Relaxed structures: Ba2TiTaO6

One point defect at a time was put into Ba2TiTaO6: O vacancy (next to 1 Ta and 1 Ti); Ba vacancy; H interstitial. The perfect cell has 30 atoms. Its lattice was held, and the atoms relaxed.

Ba2TiTaO6 (P4/mmm), relaxed in PBEsol (VASP):
{"group": "P4/mmm", "cell": {"a": 4.038, "c": 8.093}, "sites": [["Ba", "2h", 0.5, 0.5, 0.237], ["O", "2e", 0, 0.5, 0.5], ["O", "2f", 0, 0.5, 0], ["O", "2g", 0, 0, 0.2522], ["Ta", "1b", 0, 0, 0.5], ["Ti", "1a", 0, 0, 0]]}

A neutral O vacancy (next to 1 Ta and 1 Ti) in Ba2TiTaO6 (P4/mmm), 30-atom cell, relaxed in PBEsol (VASP):
{"group": "Cmm2", "cell": {"a": 5.71, "b": 17.13, "c": 8.093}, "sites": [["Ba", "2b", 0, 0.5, 0.2389], ["Ba", "2b", 0, 0.5, 0.7647], ["Ba", "4e", 0, 0.1671, 0.2371], ["Ba", "4e", 0, 0.1678, 0.7632], ["O", "2a", 0, 0, 0.7483], ["O", "4c", 0.25, 0.25, 0.5016], ["O", "4c", 0.25, 0.25, 0.9986], ["O", "4e", 0, 0.333, 0.2518], ["O", "4e", 0, 0.3349, 0.7481], ["O", "8f", 0.2476, 0.0826, 0.0021], ["O", "8f", 0.2481, 0.0826, 0.497], ["Ta", "2a", 0, 0, 0.5048], ["Ta", "4e", 0, 0.3333, 0.4993], ["Ti", "2a", 0, 0, 0.9954], ["Ti", "4e", 0, 0.3332, 0.9999]]}

A neutral Ba vacancy in Ba2TiTaO6 (P4/mmm), 30-atom cell, relaxed in PBEsol (VASP):
29
Lattice="-4.0376 -4.0376 0 0 0 -8.0932 8.0753 -4.0376 0" pbc="T T T"
O 1.91 -4.077 -8.091
O 3.977 -2.107 -8.091
O 3.971 -6.096 -8.044
O -2.079 -4.083 -8.044
O 5.987 -4.011 -8.049
O 0.005 -2.067 -8.049
Ba 6.058 -6.033 -6.185
Ba 1.995 -6.03 -6.147
Ba 2.024 -2.021 -6.147
O -0.028 -4.034 -6.025
O 4.02 -4.044 -6.025
O 8.058 -4.033 -6.017
O 3.987 -6.052 -4.057
O -2.036 -4.067 -4.057
O 6.039 -4.004 -4.056
O 0.012 -2.016 -4.056
Ta 4.051 -4.064 -4.007
Ta -0.048 -4.003 -4.007
O 2.002 -4.034 -4.026
Ta 8.059 -4.033 -3.994
O 4.02 -2.015 -4.026
O 4.029 -8.063 -2.021
O 0.01 -4.069 -2.029
O 3.985 -4.007 -2.029
Ba 2.04 -6.065 -1.921
Ba 1.99 -1.977 -1.921
Ti 4.118 -7.973 -0.063
Ti 4.142 -4.01 -0.031
Ti 0.007 -3.912 -0.031

A neutral H interstitial in Ba2TiTaO6 (P4/mmm), 30-atom cell, relaxed in PBEsol (VASP):
{"group": "Amm2", "cell": {"a": 8.093, "b": 17.13, "c": 5.71}, "sites": [["Ba", "4c", 0.267, 0, 0.4825], ["Ba", "8f", 0.2645, 0.1674, 0.9982], ["H", "2a", 0, 0, 0.6696], ["O", "4c", 0.2459, 0, 0.9825], ["O", "4d", 0, 0.0798, 0.2667], ["O", "4d", 0, 0.1074, 0.7964], ["O", "4d", 0, 0.2411, 0.224], ["O", "4e", 0.5, 0.0831, 0.7412], ["O", "4e", 0.5, 0.0837, 0.2403], ["O", "4e", 0.5, 0.2491, 0.7488], ["O", "8f", 0.2483, 0.1669, 0.4971], ["Ta", "2a", 0, 0, 0.9766], ["Ta", "4d", 0, 0.1666, 0.4981], ["Ti", "2b", 0.5, 0, 0.9855], ["Ti", "4e", 0.5, 0.1669, 0.4968]]}
